Crystal record: SnMgSeTe (R3m)

This crystal was built from SnZnSeTe (R3m; itself made from InSe by substitution) by replacing Zn by Mg.

How was it computed?
Structure relaxed by PBE+D3(BJ) in the program VASP.

Computing times, on virtual CPUs of a shared server
Method | k-points | One run
PBE+D3(BJ) (VASP) | 10×10×10 | 4.7 min on 1 CPU
One run is the wall time to compute the 4-atom cell from scratch, at fixed geometry with those k-points, plus any analysis of its bands, orbitals and charges, which differs between methods.

Spin-orbit coupling is left out of the properties listed below, though the crystal holds Te.

Where are the atoms?
The crystal is trigonal (R3m). Its primitive cell in extended XYZ format, in Å:
4
Lattice="2.1694 3.7575 0 2.1694 -3.7575 0 0 2.505 -7.9429" pbc="T T T"
Mg 2.169 -1.252 -7.694
Se 2.169 -1.252 -4.011
Sn 2.169 3.757 -2.722
Te 2.169 1.252 -6.805

What does the calculation predict?
Property | PBE+D3(BJ)
Band gap (eV) | 0.45
Formation energy (eV/atom) | −0.372
Volume per atom (Å³) | 32.37
Harmonic-mean electron mass (m_e) | 0.323

In PBE+D3(BJ) the gap is indirect; the valence edge is mainly Se p and Te p; the conduction edge is mainly Sn p and Se p. Local-orbital LDA in the program SIESTA disagrees on the band gap, giving 0.21 eV.